Relaxed structures: ZnSnO3

In ZnSnO3, one Zn atom in 8 was replaced by In or Au. All runs used one cell of 40 atoms, in which the atoms and the lattice relaxed.

ZnSnO3 (R-3), relaxed in vdW-DF3-opt2 (Quantum ESPRESSO):
{"group": "R-3", "cell": {"a": 5.347, "c": 14.088}, "sites": [["O", "18f", 0.0068, 0.7019, 0.2513], ["Sn", "6c", 0, 0, 0.3511], ["Zn", "6c", 0, 0, 0.1339]]}

In substituting for Zn in ZnSnO3 (R-3), 1 in 8, relaxed in r2SCAN (VASP):
{"group": "R3", "cell": {"a": 10.703, "c": 14.195}, "sites": [["In", "3a", 0, 0, 0.8586], ["O", "9b", 0.0045, 0.3504, 0.7482], ["O", "9b", 0.0136, 0.8299, 0.0815], ["O", "9b", 0.0181, 0.6802, 0.5863], ["O", "9b", 0.0184, 0.1831, 0.5838], ["O", "9b", 0.1506, 0.1494, 0.7461], ["O", "9b", 0.1526, 0.0035, 0.2528], ["O", "9b", 0.1588, 0.4797, 0.5861], ["O", "9b", 0.1727, 0.6854, 0.0827], ["Sn", "3a", 0, 0, 0.3496], ["Sn", "3a", 0, 0, 0.641], ["Sn", "9b", 0.0008, 0.5011, 0.3514], ["Sn", "9b", 0.1675, 0.8319, 0.9853], ["Zn", "3a", 0, 0, 0.1358], ["Zn", "9b", 0.0026, 0.5022, 0.8663], ["Zn", "9b", 0.0077, 0.5023, 0.1345]]}

In substituting for Zn in ZnSnO3 (R-3), 1 in 8, relaxed in PBEsol (Quantum ESPRESSO):
{"group": "R3", "cell": {"a": 10.702, "c": 14.146}, "sites": [["In", "3a", 0, 0, 0.859], ["O", "9b", 0.0044, 0.3509, 0.7488], ["O", "9b", 0.0139, 0.8302, 0.0821], ["O", "9b", 0.0183, 0.6808, 0.5857], ["O", "9b", 0.0184, 0.1835, 0.5833], ["O", "9b", 0.1506, 0.1488, 0.7465], ["O", "9b", 0.1522, 0.0032, 0.2523], ["O", "9b", 0.1589, 0.4793, 0.5853], ["O", "9b", 0.1721, 0.6854, 0.0834], ["Sn", "3a", 0, 0, 0.3503], ["Sn", "3a", 0, 0, 0.6406], ["Sn", "9b", 0.0009, 0.5011, 0.3518], ["Sn", "9b", 0.1673, 0.8318, 0.9849], ["Zn", "3a", 0, 0, 0.1358], ["Zn", "9b", 0.0029, 0.5026, 0.8666], ["Zn", "9b", 0.0073, 0.5019, 0.1342]]}

In substituting for Zn in ZnSnO3 (R-3), 1 in 8, relaxed in vdW-DF3-opt2 (Quantum ESPRESSO):
{"group": "R3", "cell": {"a": 10.773, "c": 14.203}, "sites": [["In", "3a", 0, 0, 0.8593], ["O", "9b", 0.0044, 0.3509, 0.7488], ["O", "9b", 0.014, 0.8301, 0.0821], ["O", "9b", 0.0183, 0.6808, 0.5858], ["O", "9b", 0.0185, 0.1836, 0.5833], ["O", "9b", 0.1504, 0.1487, 0.7465], ["O", "9b", 0.1522, 0.0034, 0.2523], ["O", "9b", 0.1591, 0.4795, 0.5854], ["O", "9b", 0.1722, 0.6855, 0.0834], ["Sn", "3a", 0, 0, 0.3505], ["Sn", "3a", 0, 0, 0.64], ["Sn", "9b", 0.0009, 0.5011, 0.3522], ["Sn", "9b", 0.1673, 0.8319, 0.9846], ["Zn", "3a", 0, 0, 0.1348], ["Zn", "9b", 0.0029, 0.5025, 0.8676], ["Zn", "9b", 0.0072, 0.502, 0.1332]]}

Au substituting for Zn in ZnSnO3 (R-3), 1 in 8, spin-polarized, relaxed in r2SCAN (VASP):
40
Lattice="5.286 -2.9535 4.6799 0.0594 6.3888 4.9274 -5.2874 -3.0236 4.6358" pbc="T T T"
Zn -0.035 -0.013 1.9
O 0.836 -1.227 3.568
O -1.551 0.095 3.572
O 0.843 1.603 3.722
Sn -2.613 -1.429 4.493
Sn 2.657 -1.401 4.517
Sn 0.029 3.219 4.67
Sn 0.022 0.143 4.979
O -3.484 -2.9 5.734
O 1.835 -2.872 5.783
O -1.033 -1.366 5.896
O 4.264 -1.344 5.884
O -3.452 -0.069 5.934
O 1.837 -0.039 5.926
O -0.761 1.771 5.936
O -0.792 4.641 6.037
O 1.629 3.344 6.069
Zn -0.005 -2.969 6.594
Zn -2.6 1.608 6.685
Zn 2.626 1.698 6.713
Zn -2.603 -1.299 7.577
Zn 2.696 -1.251 7.588
Zn 0.082 3.444 7.741
O 0.946 -3.997 8.21
O -1.585 -2.947 8.181
O 0.844 -1.332 8.335
O -1.8 0.47 8.329
O 3.51 0.486 8.383
O -4.161 1.637 8.361
O 1.08 1.791 8.383
O -1.789 3.309 8.482
O 3.378 3.312 8.49
Sn 0.016 0.263 9.239
Sn 0.028 -2.83 9.617
Sn -2.623 1.846 9.766
Sn 2.66 1.858 9.803
O -0.902 -1.234 10.402
O -0.778 1.702 10.648
O 1.649 0.281 10.672
Au 0.034 0.344 12.285

Au substituting for Zn in ZnSnO3 (R-3), 1 in 8, spin-polarized, relaxed in PBEsol (Quantum ESPRESSO):
40
Lattice="5.2963 -2.949 4.6796 0.0771 6.415 4.9298 -5.2673 -3.0213 4.5997" pbc="T T T"
Zn -0.044 -0.018 1.88
O -1.529 0.102 3.545
O 0.849 -1.223 3.555
O 0.862 1.621 3.715
Sn -2.598 -1.425 4.47
Sn 2.673 -1.393 4.51
Sn 0.048 3.238 4.665
Sn 0.037 0.154 4.966
O -3.469 -2.895 5.715
O 1.846 -2.872 5.767
O -1.022 -1.358 5.89
O 4.264 -1.331 5.905
O -3.428 -0.056 5.914
O 1.851 -0.029 5.92
O -0.743 1.785 5.93
O -0.77 4.662 6.037
O 1.639 3.366 6.08
Zn 0.015 -2.963 6.568
Zn -2.581 1.619 6.653
Zn 2.623 1.704 6.689
Zn -2.564 -1.278 7.56
Zn 2.739 -1.226 7.593
Zn 0.12 3.473 7.744
O -1.545 -2.93 8.141
O 0.963 -3.999 8.188
O 0.883 -1.319 8.31
O -1.777 0.494 8.299
O -4.128 1.678 8.321
O 3.534 0.507 8.377
O 1.122 1.816 8.355
O -1.748 3.338 8.464
O 3.432 3.346 8.487
Sn 0.046 0.281 9.201
Sn 0.059 -2.816 9.596
Sn -2.592 1.878 9.742
Sn 2.695 1.886 9.793
O -0.88 -1.214 10.369
O -0.734 1.729 10.624
O 1.672 0.3 10.666
Au 0.078 0.378 12.223
